Relaxed structures: Ac2Cu2O5

Films of Ac2Cu2O5 were cut with (001), (100) or (110) faces. Each has the bulk's composition, and bare surfaces. Indices refer to the conventional cell of the ordered crystal (C2/m). The in-plane lattice was held at the bulk's, and all atoms relaxed.

Ac2Cu2O5 (C2/m), relaxed in PBEsol:
{"group": "C2/m", "cell": {"a": 13.269, "b": 4.116, "c": 5.153, "beta": 107.15}, "sites": [["Ac", "4i", 0.1201, 0.5, 0.3092], ["Cu", "4i", 0.0896, 0, 0.7782], ["O", "2a", 0, 0, 0], ["O", "4i", 0.0848, 0.5, 0.7789], ["O", "4i", 0.1819, 0, 0.5717]]}

The (001) surface of Ac2Cu2O5 (C2/m), 9.8 Å film, relaxed in r2SCAN:
18
Lattice="6.9807 -0.0063 0 -1.2298 3.9632 0 0 0 22.1422" pbc="T T F"
O 0.396 2.295 7.408
Ac 2.904 3.074 7.387
Cu 0.857 0.266 7.53
O 2.622 0.814 7.817
O 5 3.724 8.267
Cu 3.092 0.96 9.694
O 2.319 2.892 9.715
Ac -0.394 2.05 9.874
O 4.322 1.341 11.002
O 0.053 0.016 11.14
Ac 3.539 3.271 12.268
Cu 1.282 0.398 12.448
O 0.825 2.428 12.427
O 5.125 1.59 13.875
O 1.752 0.544 14.326
Cu 3.517 1.091 14.612
O 2.749 3.025 14.734
Ac 0.24 2.247 14.755

The (001) surface of Ac2Cu2O5 (C2/m), 9.8 Å film, relaxed in PBEsol:
18
Lattice="6.9462 0.0006 0 -1.2198 3.9311 0 0 0 22.1422" pbc="T T F"
O 0.404 2.28 7.441
Ac 2.885 3.05 7.432
Cu 0.842 0.261 7.565
O 2.598 0.806 7.853
O 4.969 3.697 8.309
Cu 3.062 0.95 9.725
O 2.301 2.869 9.743
Ac -0.389 2.034 9.884
O 4.325 1.342 10.992
O 0.029 0.009 11.15
Ac 3.524 3.248 12.258
Cu 1.292 0.401 12.418
O 0.833 2.413 12.399
O 5.112 1.586 13.833
O 1.756 0.545 14.289
Cu 3.512 1.09 14.577
Ac 0.249 2.232 14.71
O 2.731 3.002 14.701

The (100) surface of Ac2Cu2O5 (C2/m), 12.7 Å film, relaxed in r2SCAN:
18
Lattice="4.1496 0 0 0 5.1997 0 0 0 23.9514" pbc="T T F"
O 2.075 4.135 6.618
Ac 0 3.15 7.293
Cu 2.075 0.469 7.64
O 0 0.517 7.679
O 2.075 1.918 8.848
O 0 3.463 9.803
Cu 2.075 3.462 9.923
Ac 0 0.829 10.322
O 2.075 4.885 11.109
O 0 1.037 12.842
Ac 2.075 5.092 13.629
Cu 0 2.459 14.029
O 2.075 2.458 14.148
O 0 4.003 15.104
O 2.075 0.205 16.273
Cu 0 0.253 16.311
Ac 2.075 2.772 16.659
O 0 1.786 17.333

The (100) surface of Ac2Cu2O5 (C2/m), 12.7 Å film, relaxed in PBEsol:
18
Lattice="4.116 0 0 0 5.1532 0 0 0 23.9514" pbc="T T F"
O 2.058 4.072 6.631
Ac 0 3.098 7.326
Cu 2.058 0.437 7.667
O 0 0.496 7.702
O 2.058 1.878 8.876
O 0 3.423 9.809
Cu 2.058 3.435 9.922
Ac 0 0.811 10.328
O 2.058 4.832 11.131
O 0 1.036 12.82
Ac 2.058 5.058 13.623
Cu 0 2.434 14.03
O 2.058 2.445 14.143
O 0 3.99 15.076
O 2.058 0.22 16.249
Cu 0 0.279 16.284
Ac 2.058 2.77 16.626
O 0 1.796 17.321

The (110) surface of Ac2Cu2O5 (C2/m), 7.8 Å film, relaxed in r2SCAN:
18
Lattice="5.1997 0.0106 0 -1.9602 6.6998 0 0 0 20.1668" pbc="T T F"
O -0.525 6.089 6.605
Ac 2.067 5.731 6.653
O 2.476 3.576 7.443
Cu 3.799 2.371 7.687
O 4.883 0.913 7.995
Cu 1.391 0.115 8.298
O 0.897 5.749 8.78
Ac 1.248 3.364 9.626
O 1.399 0.886 9.992
O 3.809 2.962 10.175
Ac 3.959 0.484 10.541
O 2.35 4.798 11.387
Cu 3.817 3.733 11.869
O 0.325 2.934 12.172
Cu 1.409 1.476 12.48
O 2.732 0.272 12.724
Ac 1.181 4.816 13.514
O 3.772 4.458 13.562

The (110) surface of Ac2Cu2O5 (C2/m), 7.8 Å film, relaxed in PBEsol:
18
Lattice="5.1532 -0.0002 0 -1.9565 6.665 0 0 0 20.1668" pbc="T T F"
O -0.524 6.07 6.623
Ac 2.031 5.713 6.685
O 2.436 3.563 7.457
Cu 3.744 2.367 7.763
O 4.827 0.909 8.02
Cu 1.384 0.128 8.322
O 0.879 5.707 8.804
Ac 1.228 3.344 9.628
O 1.378 0.881 10.033
O 3.775 2.934 10.133
Ac 3.925 0.47 10.539
O 2.317 4.773 11.362
Cu 3.769 3.687 11.845
O 0.326 2.906 12.147
Cu 1.409 1.447 12.404
O 2.717 0.252 12.71
O 3.721 4.41 13.544
Ac 1.165 4.767 13.481
